Relaxed structures: Ag2CuS2

Hydrostatic pressure was applied to Ag2CuS2. The atoms and the lattice relaxed at each pressure.

Ag2CuS2 (P21/c), relaxed in PBEsol (VASP):
{"group": "P2_1/c", "cell": {"a": 3.436, "b": 8.227, "c": 6.405, "beta": 107.08}, "sites": [["Ag", "4e", 0.1147, 0.6854, 0.8794], ["Cu", "2a", 0, 0, 0], ["S", "4e", 0.3566, 0.5579, 0.2586]]}

Ag2CuS2 (P21/c), at 4 GPa, relaxed in PBEsol (VASP):
{"group": "P2_1/c", "cell": {"a": 3.372, "b": 8.142, "c": 6.224, "beta": 105.57}, "sites": [["Ag", "4e", 0.0953, 0.1891, 0.3745], ["Cu", "2a", 0, 0, 0], ["S", "4e", 0.3688, 0.057, 0.7524]]}

Ag2CuS2 (P21/c), at 8 GPa, relaxed in PBEsol (VASP):
{"group": "P2_1/c", "cell": {"a": 3.285, "b": 7.865, "c": 6.065, "beta": 98.98}, "sites": [["Ag", "4e", 0.006, 0.6709, 0.109], ["Cu", "2a", 0, 0, 0], ["S", "4e", 0.4129, 0.0876, 0.7623]]}

Ag2CuS2 (P21/c), at 16 GPa, relaxed in PBEsol (VASP):
{"group": "P2_1/c", "cell": {"a": 3.194, "b": 7.709, "c": 5.808, "beta": 90.17}, "sites": [["Ag", "4e", 0.0009, 0.6676, 0.0989], ["Cu", "2a", 0, 0, 0], ["S", "4e", 0.498, 0.0926, 0.7553]]}
